Crystal record: Cd3Hg3S4Se2 (P3m1)

Cd3Hg3S4Se2 was derived from Cd3Zn3S4Se2 (P3m1; itself made from ZnS by substitution) by replacing Zn by Hg.

How was it computed?
PBE: plane-wave DFT (Quantum ESPRESSO), gave the structure
PET-OMAD-S: machine-learned potential, relaxed for itself

Computing times, on virtual CPUs of a shared server
Method | k-points | One run
PBE (Quantum ESPRESSO) | 7×7×1 | 2.3 min on 6 CPUs
revTPSS (VASP) | 7×7×1 | not given
PET-OMAD-S | n/a | under 1 s on 1 CPU
One run is the wall time to compute the 12-atom cell from scratch, at fixed geometry with those k-points, plus any analysis of its bands, orbitals and charges, which differs between methods.

The formation energy's elemental references include the S8 molecule.

Where are the atoms?
The crystal is trigonal, P3m1 (No. 156), with a = 4.284 Å, c = 20.979 Å. Its sites are S 1c (2/3, 1/3, 0.0396), 1b (1/3, 2/3, 0.5416), 1b (1/3, 2/3, 0.2036), 1a (0, 0, 0.8791); Hg 1c (2/3, 1/3, 0.1640), 1b (1/3, 2/3, 0.6646), 1a (0, 0, 0.5014); Se 1c (2/3, 1/3, 0.7134), 1a (0, 0, 0.3723); Cd 1b (1/3, 2/3, 0.3262), 1c (2/3, 1/3, 0.8420), 1a (0, 0, 0.0023).

What does the calculation predict?
Method | Formation energy (eV/atom) | Volume per atom (Å³) | Bulk modulus (GPa)
PBE | −0.385 | 27.79 | n/a
PET-OMAD-S | −0.394 | 26.14 | 56

It has no band gap in PBE. Local-orbital PBE in the program SIESTA disagrees on the formation energy, giving −0.545 eV/atom.

What is known of its stability?
At 0 K, PET-OMAD-S finds no imaginary vibration in a supercell of 48 atoms.